Relaxed structures: Ta2WRu9

One point defect at a time was put into Ta2WRu9: Ru vacancy (site 1 of 4); Ta-on-W antisite. The perfect cell has 48 atoms. Its lattice was held, and the atoms relaxed.

A neutral Ru vacancy (site 1 of 4) in Ta2WRu9 (P4/mmm), 48-atom cell, relaxed in r2SCAN:
{"group": "Immm", "cell": {"a": 7.715, "b": 7.715, "c": 23.182}, "sites": [["Ru", "2a", 0, 0, 0], ["Ru", "2b", 0, 0.5, 0.5], ["Ru", "2c", 0, 0, 0.5], ["Ru", "4i", 0, 0, 0.1672], ["Ru", "4i", 0, 0, 0.3319], ["Ru", "4j", 0, 0.5, 0.1693], ["Ru", "4j", 0, 0.5, 0.331], ["Ru", "8l", 0, 0.2484, 0.416], ["Ru", "8l", 0, 0.2498, 0.0832], ["Ru", "8l", 0, 0.2502, 0.2502], ["Ru", "8n", 0.2455, 0.2505, 0], ["Ru", "16o", 0.2495, 0.2492, 0.3312], ["Ta", "8m", 0.2472, 0.5, 0.4166], ["Ta", "8m", 0.2478, 0.5, 0.0829], ["W", "8m", 0.2494, 0, 0.2495]]}

A neutral Ru vacancy (site 1 of 4) in Ta2WRu9 (P4/mmm), 48-atom cell, relaxed in PBEsol:
{"group": "Immm", "cell": {"a": 7.681, "b": 7.681, "c": 23.078}, "sites": [["Ru", "2a", 0, 0, 0], ["Ru", "2b", 0, 0.5, 0.5], ["Ru", "2c", 0, 0, 0.5], ["Ru", "4i", 0, 0, 0.1673], ["Ru", "4i", 0, 0, 0.3322], ["Ru", "4j", 0, 0.5, 0.169], ["Ru", "4j", 0, 0.5, 0.3312], ["Ru", "8l", 0, 0.2479, 0.416], ["Ru", "8l", 0, 0.2489, 0.0834], ["Ru", "8l", 0, 0.2501, 0.2502], ["Ru", "8n", 0.246, 0.2498, 0], ["Ru", "16o", 0.2494, 0.249, 0.3314], ["Ta", "8m", 0.2465, 0.5, 0.0825], ["Ta", "8m", 0.2471, 0.5, 0.4166], ["W", "8m", 0.2494, 0, 0.2495]]}

A neutral Ta-on-W antisite in Ta2WRu9 (P4/mmm), 48-atom cell, relaxed in r2SCAN:
{"group": "I4/mmm", "cell": {"a": 7.715, "c": 23.182}, "sites": [["Ru", "8h", 0.2471, 0.2471, 0], ["Ru", "16m", 0.2498, 0.2498, 0.3341], ["Ru", "16n", 0, 0.2498, 0.2503], ["Ru", "16n", 0, 0.2499, 0.0812], ["Ru", "16n", 0, 0.2535, 0.418], ["Ta", "2b", 0, 0, 0.5], ["Ta", "4e", 0, 0, 0.1674], ["Ta", "4e", 0, 0, 0.3339], ["Ta", "8g", 0, 0.5, 0.1671], ["W", "2a", 0, 0, 0], ["W", "4c", 0, 0.5, 0]]}

A neutral Ta-on-W antisite in Ta2WRu9 (P4/mmm), 48-atom cell, relaxed in PBEsol:
{"group": "I4/mmm", "cell": {"a": 7.681, "c": 23.078}, "sites": [["Ru", "8h", 0.2473, 0.2473, 0], ["Ru", "16m", 0.2498, 0.2498, 0.3341], ["Ru", "16n", 0, 0.2498, 0.2503], ["Ru", "16n", 0, 0.25, 0.0813], ["Ru", "16n", 0, 0.2533, 0.4179], ["Ta", "2b", 0, 0, 0.5], ["Ta", "4e", 0, 0, 0.1673], ["Ta", "4e", 0, 0, 0.3338], ["Ta", "8g", 0, 0.5, 0.167], ["W", "2a", 0, 0, 0], ["W", "4c", 0, 0.5, 0]]}
